Relaxed structures: PaIr3

One point defect at a time was put into strained PaIr3: Ir vacancy (site 1 of 2); Pa-on-Ir antisite (site 2 of 2); Ir-on-Pa antisite. The perfect cell has 32 atoms. Its lattice was held, and the atoms relaxed.

PaIr3 (P4/mmm), under +2.4% of biaxial strain in the (001) plane, relaxed in PBEsol:
{"group": "P4/mmm", "cell": {"a": 4.134, "c": 3.952}, "sites": [["Ir", "1c", 0.5, 0.5, 0], ["Ir", "2e", 0, 0.5, 0.5], ["Pa", "1a", 0, 0, 0]]}

A neutral Ir vacancy (site 1 of 2) in PaIr3 (P4/mmm), under +2.4% of biaxial strain in the (001) plane, 32-atom cell, relaxed in PBEsol:
{"group": "Immm", "cell": {"a": 8.269, "b": 8.269, "c": 15.807}, "sites": [["Ir", "2b", 0, 0.5, 0.5], ["Ir", "2c", 0, 0, 0.5], ["Ir", "2d", 0, 0.5, 0], ["Ir", "4i", 0, 0, 0.2474], ["Ir", "4j", 0, 0.5, 0.2537], ["Ir", "8k", 0.25, 0.25, 0.25], ["Ir", "8l", 0, 0.2514, 0.3747], ["Ir", "8l", 0, 0.2535, 0.1241], ["Ir", "8n", 0.2498, 0.255, 0], ["Pa", "8m", 0.2422, 0, 0.1205], ["Pa", "8m", 0.2488, 0, 0.373]]}

A neutral Pa-on-Ir antisite (site 2 of 2) in PaIr3 (P4/mmm), under +2.4% of biaxial strain in the (001) plane, 32-atom cell, relaxed in PBEsol:
{"group": "I4/mmm", "cell": {"a": 8.269, "c": 15.807}, "sites": [["Ir", "2a", 0, 0, 0], ["Ir", "4c", 0, 0.5, 0], ["Ir", "4d", 0, 0.5, 0.25], ["Ir", "4e", 0, 0, 0.2516], ["Ir", "16n", 0, 0.2502, 0.1265], ["Ir", "16n", 0, 0.2565, 0.3757], ["Pa", "2b", 0, 0, 0.5], ["Pa", "8f", 0.25, 0.25, 0.25], ["Pa", "8h", 0.2406, 0.2406, 0]]}

A neutral Ir-on-Pa antisite in PaIr3 (P4/mmm), under +2.4% of biaxial strain in the (001) plane, 32-atom cell, relaxed in PBEsol:
{"group": "I4/mmm", "cell": {"a": 8.269, "c": 15.807}, "sites": [["Ir", "2a", 0, 0, 0], ["Ir", "8f", 0.25, 0.25, 0.25], ["Ir", "8h", 0.2438, 0.2438, 0], ["Ir", "16n", 0, 0.242, 0.1215], ["Ir", "16n", 0, 0.2494, 0.3752], ["Pa", "2b", 0, 0, 0.5], ["Pa", "4c", 0, 0.5, 0], ["Pa", "4d", 0, 0.5, 0.25], ["Pa", "4e", 0, 0, 0.2501]]}
